Relaxed structures: InGaN2

One point defect at a time was put into strained InGaN2: Ga vacancy; In vacancy; H interstitial. The perfect cell has 36 atoms. Its lattice was held, and the atoms relaxed.

InGaN2 (P3m1), under -1% of biaxial strain in the (0001) plane (on the ordered crystal's own axes), relaxed in PBE (VASP):
{"group": "P3m1", "cell": {"a": 3.364, "c": 5.593}, "sites": [["Ga", "1c", "2/3", "1/3", 0.0058], ["In", "1a", 0, 0, 0.5044], ["N", "1a", 0, 0, 0.8967], ["N", "1c", "2/3", "1/3", 0.3531]]}

A neutral Ga vacancy in InGaN2 (P3m1), under -1% of biaxial strain in the (0001) plane (on the ordered crystal's own axes), 36-atom cell, spin-polarized, relaxed in PBE (VASP):
{"group": "R3m", "cell": {"a": 10.093, "c": 16.778}, "sites": [["Ga", "3a", 0, 0, 0.4451], ["Ga", "3a", 0, 0, 0.7791], ["Ga", "18c", 0.0003, 0.3352, 0.1132], ["In", "9b", 0.2194, 0.4388, 0.9455], ["In", "9b", 0.2218, 0.1109, 0.6131], ["In", "9b", 0.2221, 0.111, 0.9463], ["N", "3a", 0, 0, 0.2454], ["N", "3a", 0, 0, 0.5615], ["N", "3a", 0, 0, 0.8959], ["N", "9b", 0.2034, 0.4068, 0.7382], ["N", "9b", 0.2216, 0.1108, 0.7433], ["N", "9b", 0.2217, 0.4434, 0.0771], ["N", "18c", 0.0005, 0.3322, 0.5617]]}

A neutral In vacancy in InGaN2 (P3m1), under -1% of biaxial strain in the (0001) plane (on the ordered crystal's own axes), 36-atom cell, spin-polarized, relaxed in PBE (VASP):
{"group": "R3m", "cell": {"a": 10.093, "c": 16.778}, "sites": [["Ga", "9b", 0.1077, 0.5538, 0.003], ["Ga", "9b", 0.1093, 0.2186, 0.0011], ["Ga", "9b", 0.111, 0.5555, 0.3341], ["In", "3a", 0, 0, 0.5007], ["In", "3a", 0, 0, 0.8325], ["In", "18c", 0.0074, 0.3386, 0.835], ["N", "3a", 0, 0, 0.314], ["N", "3a", 0, 0, 0.6316], ["N", "3a", 0, 0, 0.9626], ["N", "9b", 0.1075, 0.5537, 0.1198], ["N", "9b", 0.1103, 0.2207, 0.1152], ["N", "9b", 0.111, 0.222, 0.7831], ["N", "18c", 0.0002, 0.3334, 0.9653]]}

A neutral H interstitial in InGaN2 (P3m1), under -1% of biaxial strain in the (0001) plane (on the ordered crystal's own axes), 36-atom cell, relaxed in PBE (VASP):
37
Lattice="-5.0465 2.9136 5.5927 -5.0465 -2.9136 -5.5927 0 -5.8272 5.5927" pbc="T T T"
In -5.042 -2.95 -2.792
N -6.729 -0.384 -0.689
N -5.049 -2.978 -0.6
Ga -5.039 -6.831 0.034
Ga -6.729 -3.939 0.02
Ga -3.389 -3.835 0.023
Ga -8.467 -1.097 0.026
Ga -4.99 -1.097 0.026
Ga -1.682 -0.983 0.024
N -5.021 -6.834 1.962
N -6.729 -3.913 1.968
N -3.365 -3.895 1.967
N -8.4 -0.99 1.95
N -5.058 -0.99 1.95
N -1.682 -0.997 1.963
In -6.729 -5.874 2.736
In -8.402 -2.927 2.808
In -5.055 -2.927 2.808
In -1.682 -2.933 2.829
In -6.729 0.001 2.786
In -3.369 -0.037 2.8
In -3.393 -5.826 2.854
N -3.38 -5.856 5.025
N -1.682 -2.961 5.022
N -8.438 -2.867 4.999
N -5.019 -2.867 4.999
N -3.362 -0.064 4.992
N -6.729 0.003 4.988
H -6.729 -5.281 5.339
Ga -3.372 -3.918 5.627
Ga -5.021 -0.921 5.616
Ga -6.729 -3.321 5.761
N -3.39 -3.921 7.555
N -6.729 -3.847 7.568
N -5.046 -0.981 7.559
In -5.018 -2.912 8.447
N -5.031 -2.942 10.618
